Relaxed structures: Zr2BC

Films of Zr2BC with (10-10) faces were cut to different thicknesses. Each has the bulk's composition, and bare surfaces. Indices refer to the conventional cell of the ordered crystal (R-3m). On the cubic axes of the simpler crystal in which B and C aren't told apart, (10-10) is of the type {211}. The in-plane lattice was held at the bulk's, and all atoms relaxed.

Zr2BC (R-3m), relaxed in AM05 (SIESTA):
{"group": "R-3m", "cell": {"a": 3.334, "c": 16.809}, "sites": [["B", "3a", 0, 0, 0], ["C", "3b", 0, 0, 0.5], ["Zr", "6c", 0, 0, 0.2454]]}

The (10-10) surface of Zr2BC (R-3m), 3.9 Å film, relaxed in PBE (Quantum ESPRESSO):
16
Lattice="16.9584 0 0 0 3.3617 0 0 0 15.9079" pbc="T T F"
Zr 9.415 1.681 6.532
B 10.979 0 6.686
B 6.398 1.681 6.885
Zr 0.742 1.681 6.96
C 2.276 0 7.136
Zr 12.907 1.681 7.286
C 15.384 1.681 7.303
Zr 4.024 1.681 7.521
Zr 7.282 0 8.386
C 12.88 0 8.605
Zr 15.357 0 8.622
C 9.03 1.681 8.772
Zr 10.564 0 8.948
B 4.908 0 9.022
B 0.327 1.681 9.222
Zr 1.89 0 9.376

The (10-10) surface of Zr2BC (R-3m), 3.9 Å film, relaxed in AM05 (SIESTA):
16
Lattice="16.8073 0 0 0 3.3343 0 0 0 15.9079" pbc="T T F"
Zr 9.295 1.667 6.559
B 10.886 0 6.678
B 6.407 1.667 6.881
Zr 0.729 1.667 6.961
C 2.267 0 7.113
Zr 12.793 1.667 7.277
C 15.233 1.667 7.298
Zr 3.994 1.667 7.506
Zr 7.211 0 8.401
C 12.779 0 8.61
Zr 15.219 0 8.631
C 8.938 1.667 8.795
Zr 10.476 0 8.947
B 4.797 0 9.027
B 0.318 1.667 9.23
Zr 1.91 0 9.348

The (10-10) surface of Zr2BC (R-3m), 4.8 Å film, relaxed in PBE (Quantum ESPRESSO):
20
Lattice="16.9584 0 0 0 3.3617 0 0 0 16.8771" pbc="T T F"
Zr 9.237 1.681 6.36
B 10.842 0 6.628
Zr 16.175 0 6.988
Zr 12.475 1.681 7.124
C 14.802 1.681 7.295
C 4.246 0 7.404
Zr 2.364 1.681 7.427
B 4.8 1.681 7.403
Zr 6.79 0 7.961
B 0 1.681 8.439
C 8.479 1.681 8.439
Zr 10.168 0 8.916
C 12.712 0 9.474
B 12.158 1.681 9.474
Zr 14.595 1.681 9.45
C 2.157 1.681 9.583
Zr 4.483 1.681 9.753
Zr 0.784 0 9.889
B 6.116 0 10.249
Zr 7.722 1.681 10.517

The (10-10) surface of Zr2BC (R-3m), 4.8 Å film, relaxed in AM05 (SIESTA):
20
Lattice="16.8073 0 0 0 3.3343 0 0 0 16.8771" pbc="T T F"
Zr 9.153 1.667 6.375
B 10.75 0 6.622
Zr 16.053 0 6.989
Zr 12.367 1.667 7.141
C 14.683 1.667 7.287
C 4.209 0 7.436
B 4.785 1.667 7.394
Zr 2.342 1.667 7.452
Zr 6.731 0 7.969
B 0 1.667 8.439
C 8.404 1.667 8.439
Zr 10.076 0 8.909
C 12.598 0 9.441
Zr 14.465 1.667 9.425
B 12.022 1.667 9.483
C 2.125 1.667 9.59
Zr 4.441 1.667 9.736
Zr 0.754 0 9.888
B 6.057 0 10.256
Zr 7.654 1.667 10.503

The (10-10) surface of Zr2BC (R-3m), 5.8 Å film, relaxed in PBE (Quantum ESPRESSO):
24
Lattice="16.9584 0 0 0 3.3617 0 0 0 17.8464" pbc="T T F"
Zr 1.669 1.681 6.632
B 6.148 1.681 6.611
C 14.263 1.681 6.62
Zr 9.62 1.681 6.82
Zr 15.424 0 7.232
B 11.01 0 7.402
C 2.773 0 7.478
Zr 7.148 0 7.814
B 0.057 1.681 8.221
Zr 12.712 1.681 8.163
Zr 4.237 1.681 8.403
C 8.531 1.681 8.719
C 14.08 0 9.128
Zr 1.415 0 9.443
B 5.596 0 9.626
Zr 9.899 0 9.684
Zr 15.463 1.681 10.032
C 2.879 1.681 10.368
B 11.601 1.681 10.444
Zr 7.188 1.681 10.614
Zr 12.991 0 11.026
Zr 3.984 0 11.215
C 8.349 0 11.227
B 16.463 0 11.235

The (10-10) surface of Zr2BC (R-3m), 5.8 Å film, relaxed in AM05 (SIESTA):
24
Lattice="16.8073 0 0 0 3.3343 0 0 0 17.8464" pbc="T T F"
B 6.071 1.667 6.586
C 14.14 1.667 6.635
Zr 1.639 1.667 6.655
Zr 9.529 1.667 6.816
Zr 15.299 0 7.277
B 10.929 0 7.41
C 2.748 0 7.492
Zr 7.087 0 7.791
B 0.045 1.667 8.25
Zr 12.607 1.667 8.192
Zr 4.199 1.667 8.401
C 8.448 1.667 8.707
C 13.962 0 9.139
Zr 1.403 0 9.445
B 5.558 0 9.597
Zr 9.803 0 9.655
Zr 15.322 1.667 10.056
C 2.854 1.667 10.355
B 11.48 1.667 10.437
Zr 7.111 1.667 10.569
Zr 12.881 0 11.03
Zr 3.963 0 11.192
C 8.27 0 11.212
B 16.339 0 11.26
